Relaxed structures: MoRuSi

Films of MoRuSi with (110) faces were cut to different thicknesses. Each has the bulk's composition, and bare surfaces. Indices refer to the conventional cell of the ordered crystal (F-43m). The in-plane lattice was held at the bulk's, and all atoms relaxed.

MoRuSi (F-43m), relaxed in r2SCAN (VASP):
{"group": "F-43m", "cell": {"a": 5.784}, "sites": [["Mo", "4d", 0.25, 0.25, 0.75], ["Ru", "4a", 0, 0, 0], ["Si", "4c", 0.25, 0.25, 0.25]]}

The (110) surface of MoRuSi (F-43m), 4.1 Å film, relaxed in r2SCAN (VASP):
6
Lattice="5.7838 0 0 0 4.0898 0 0 0 15.034" pbc="T T F"
Si 4.468 0 6.536
Ru 2.879 2.045 6.465
Mo 1.328 0 6.65
Mo 4.22 2.045 8.384
Si 1.577 2.045 8.498
Ru 5.771 0 8.569

The (110) surface of MoRuSi (F-43m), 4.1 Å film, relaxed in PBEsol (Quantum ESPRESSO):
6
Lattice="5.7488 0 0 0 4.065 0 0 0 15.034" pbc="T T F"
Ru 2.841 2.033 6.441
Si 4.448 0 6.531
Mo 1.334 0 6.691
Mo 4.208 2.033 8.343
Si 1.574 2.033 8.503
Ru 5.715 0 8.593

The (110) surface of MoRuSi (F-43m), 6.1 Å film, relaxed in r2SCAN (VASP):
9
Lattice="5.7838 0 0 0 4.0898 0 0 0 17.0681" pbc="T T F"
Mo 1.418 0 6.504
Si 4.297 0 6.6
Ru 2.853 2.045 6.578
Ru 0.104 0 8.534
Si 1.515 2.045 8.534
Mo 4.379 2.045 8.534
Si 4.297 0 10.468
Ru 2.853 2.045 10.49
Mo 1.418 0 10.564

The (110) surface of MoRuSi (F-43m), 6.1 Å film, relaxed in PBEsol (Quantum ESPRESSO):
9
Lattice="5.7488 0 0 0 4.065 0 0 0 17.0681" pbc="T T F"
Mo 1.426 0 6.515
Si 4.249 0 6.625
Ru 2.84 2.033 6.59
Ru 0.105 0 8.534
Si 1.498 2.033 8.534
Mo 4.363 2.033 8.534
Si 4.249 0 10.443
Ru 2.84 2.033 10.478
Mo 1.426 0 10.553

The (110) surface of MoRuSi (F-43m), 8.1 Å film, relaxed in r2SCAN (VASP):
12
Lattice="5.7838 0 0 0 4.0898 0 0 0 19.1021" pbc="T T F"
Mo 1.408 0 6.527
Si 4.288 0 6.578
Ru 2.846 2.045 6.575
Ru 0.058 0 8.523
Si 1.486 2.045 8.54
Mo 4.373 2.045 8.48
Mo 1.481 0 10.622
Si 4.378 0 10.562
Ru 2.95 2.045 10.579
Ru 5.738 0 12.527
Si 1.396 2.045 12.524
Mo 4.3 2.045 12.575

The (110) surface of MoRuSi (F-43m), 8.1 Å film, relaxed in PBEsol (Quantum ESPRESSO):
12
Lattice="5.7488 0 0 0 4.065 0 0 0 19.1021" pbc="T T F"
Mo 1.421 0 6.54
Si 4.232 0 6.614
Ru 2.826 2.033 6.602
Ru 0.061 0 8.523
Mo 4.357 2.033 8.494
Si 1.475 2.033 8.558
Si 4.349 0 10.544
Mo 1.482 0 10.609
Ru 2.935 2.033 10.579
Ru 5.701 0 12.5
Si 1.357 2.033 12.488
Mo 4.296 2.033 12.562

The (110) surface of MoRuSi (F-43m), 10.2 Å film, relaxed in r2SCAN (VASP):
15
Lattice="5.7838 0 0 0 4.0898 0 0 0 21.1362" pbc="T T F"
Mo 1.393 0 6.514
Si 4.285 0 6.567
Ru 2.833 2.045 6.557
Ru 0.054 0 8.518
Si 1.479 2.045 8.53
Mo 4.354 2.045 8.481
Mo 1.49 0 10.568
Si 4.381 0 10.568
Ru 2.926 2.045 10.568
Ru 0.054 0 12.618
Si 1.479 2.045 12.606
Mo 4.354 2.045 12.655
Mo 1.393 0 14.622
Si 4.285 0 14.569
Ru 2.833 2.045 14.579

The (110) surface of MoRuSi (F-43m), 10.2 Å film, relaxed in PBEsol (Quantum ESPRESSO):
15
Lattice="5.7488 0 0 0 4.065 0 0 0 21.1362" pbc="T T F"
Mo 1.405 0 6.535
Si 4.221 0 6.616
Ru 2.812 2.033 6.587
Ru 0.055 0 8.527
Mo 4.339 2.033 8.498
Si 1.467 2.033 8.551
Mo 1.488 0 10.568
Si 4.363 0 10.568
Ru 2.918 2.033 10.568
Ru 0.055 0 12.609
Si 1.467 2.033 12.585
Mo 4.339 2.033 12.638
Si 4.221 0 14.52
Ru 2.812 2.033 14.549
Mo 1.405 0 14.601
